Relaxed structures: Ti2InN

In Ti2InN, every In atom was replaced by Sc, Cr or Tl. Each began in the structure of Ti2InN, and the atoms and the lattice relaxed within its symmetry.

Ti2InN (R3m), relaxed in optPBE-vdW (VASP):
{"group": "R3m", "cell": {"a": 3.092, "c": 21.244}, "sites": [["In", "3a", 0, 0, 0.4469], ["N", "3a", 0, 0, 0.6148], ["Ti", "3a", 0, 0, 0.0003], ["Ti", "3a", 0, 0, 0.2278]]}

Ti2ScN (R3m), relaxed in PBEsol (VASP):
{"group": "R3m", "cell": {"a": 3.038, "c": 22.09}, "sites": [["N", "3a", 0, 0, 0.3859], ["Sc", "3a", 0, 0, 0.5518], ["Ti", "3a", 0, 0, 0.0023], ["Ti", "3a", 0, 0, 0.7702]]}

Ti2ScN (R3m), relaxed in optPBE-vdW (VASP):
{"group": "R3m", "cell": {"a": 3.077, "c": 22.287}, "sites": [["N", "3a", 0, 0, 0.614], ["Sc", "3a", 0, 0, 0.448], ["Ti", "3a", 0, 0, 0.2294], ["Ti", "3a", 0, 0, 0.9983]]}

Ti2CrN (R3m), spin-polarized, unstable to distortion according to a learned potential, relaxed in PBEsol (VASP):
{"group": "R3m", "cell": {"a": 2.901, "c": 20.031}, "sites": [["Cr", "3a", 0, 0, 0.4476], ["N", "3a", 0, 0, 0.6149], ["Ti", "3a", 0, 0, 0.0068], ["Ti", "3a", 0, 0, 0.2204]]}

Ti2CrN (R3m), spin-polarized, unstable to distortion according to a learned potential, relaxed in optPBE-vdW (VASP):
{"group": "R3m", "cell": {"a": 2.943, "c": 20.301}, "sites": [["Cr", "3a", 0, 0, 0.4475], ["N", "3a", 0, 0, 0.615], ["Ti", "3a", 0, 0, 0.0069], ["Ti", "3a", 0, 0, 0.2203]]}

Ti2TlN (R3m), relaxed in PBEsol (VASP):
{"group": "R3m", "cell": {"a": 3.106, "c": 20.722}, "sites": [["N", "3a", 0, 0, 0.6148], ["Ti", "3a", 0, 0, 0.2298], ["Ti", "3a", 0, 0, 0.9983], ["Tl", "3a", 0, 0, 0.4468]]}

Ti2TlN (R3m), relaxed in optPBE-vdW (VASP):
{"group": "R3m", "cell": {"a": 3.16, "c": 21.006}, "sites": [["N", "3a", 0, 0, 0.6149], ["Ti", "3a", 0, 0, 0.2301], ["Ti", "3a", 0, 0, 0.9979], ["Tl", "3a", 0, 0, 0.4468]]}

Ti2ScN (R3m), held on the lattice of Ti2InN, relaxed in r2SCAN (VASP):
{"group": "R3m", "cell": {"a": 3.064, "c": 21.2}, "sites": [["N", "3a", 0, 0, 0.6135], ["Sc", "3a", 0, 0, 0.4479], ["Ti", "3a", 0, 0, 0.2286], ["Ti", "3a", 0, 0, 0.9997]]}

Ti2ScN (R3m), held on the lattice of Ti2InN, relaxed in PBEsol (VASP):
{"group": "R3m", "cell": {"a": 3.044, "c": 20.983}, "sites": [["N", "3a", 0, 0, 0.3862], ["Sc", "3a", 0, 0, 0.5519], ["Ti", "3a", 0, 0, 0.0007], ["Ti", "3a", 0, 0, 0.7715]]}

Ti2ScN (R3m), held on the lattice of Ti2InN, relaxed in optPBE-vdW (VASP):
{"group": "R3m", "cell": {"a": 3.092, "c": 21.245}, "sites": [["N", "3a", 0, 0, 0.6136], ["Sc", "3a", 0, 0, 0.448], ["Ti", "3a", 0, 0, 0.2285], ["Ti", "3a", 0, 0, 0.9996]]}
